Relaxed structures: VNi3

In VNi3, every V atom was replaced by Mo or W. Each began in the structure of VNi3, and the atoms and the lattice relaxed within its symmetry.

VNi3 (I4/mmm), relaxed in rev-vdW-DF2 (VASP):
{"group": "I4/mmm", "cell": {"a": 3.504, "c": 7.16}, "sites": [["Ni", "2b", 0, 0, 0.5], ["Ni", "4d", 0, 0.5, 0.25], ["V", "2a", 0, 0, 0]]}

VNi3 (I4/mmm), relaxed in vdW-DF2 (VASP):
{"group": "I4/mmm", "cell": {"a": 3.605, "c": 7.377}, "sites": [["Ni", "2b", 0, 0, 0.5], ["Ni", "4d", 0, 0.5, 0.25], ["V", "2a", 0, 0, 0]]}

VNi3 (I4/mmm), relaxed in WC (SIESTA):
{"group": "I4/mmm", "cell": {"a": 3.48, "c": 7.094}, "sites": [["Ni", "2b", 0, 0, 0.5], ["Ni", "4d", 0, 0.5, 0.25], ["V", "2a", 0, 0, 0]]}

MoNi3 (I4/mmm), relaxed in vdW-DF2 (VASP):
{"group": "I4/mmm", "cell": {"a": 3.662, "c": 7.626}, "sites": [["Mo", "2a", 0, 0, 0], ["Ni", "2b", 0, 0, 0.5], ["Ni", "4d", 0, 0.5, 0.25]]}

MoNi3 (I4/mmm), relaxed in WC (SIESTA):
{"group": "I4/mmm", "cell": {"a": 3.532, "c": 7.331}, "sites": [["Mo", "2a", 0, 0, 0], ["Ni", "2b", 0, 0, 0.5], ["Ni", "4d", 0, 0.5, 0.25]]}

WNi3 (I4/mmm), relaxed in rev-vdW-DF2 (VASP):
{"group": "I4/mmm", "cell": {"a": 3.566, "c": 7.383}, "sites": [["Ni", "2b", 0, 0, 0.5], ["Ni", "4d", 0, 0.5, 0.25], ["W", "2a", 0, 0, 0]]}

WNi3 (I4/mmm), relaxed in vdW-DF2 (VASP):
{"group": "I4/mmm", "cell": {"a": 3.665, "c": 7.61}, "sites": [["Ni", "2b", 0, 0, 0.5], ["Ni", "4d", 0, 0.5, 0.25], ["W", "2a", 0, 0, 0]]}

WNi3 (I4/mmm), relaxed in HSE06 (our DFT code):
{"group": "I4/mmm", "cell": {"a": 3.531, "c": 7.372}, "sites": [["Ni", "2b", 0, 0, 0.5], ["Ni", "4d", 0, 0.5, 0.25], ["W", "2a", 0, 0, 0]]}

WNi3 (I4/mmm), relaxed in WC (SIESTA):
{"group": "I4/mmm", "cell": {"a": 3.543, "c": 7.333}, "sites": [["Ni", "2b", 0, 0, 0.5], ["Ni", "4d", 0, 0.5, 0.25], ["W", "2a", 0, 0, 0]]}
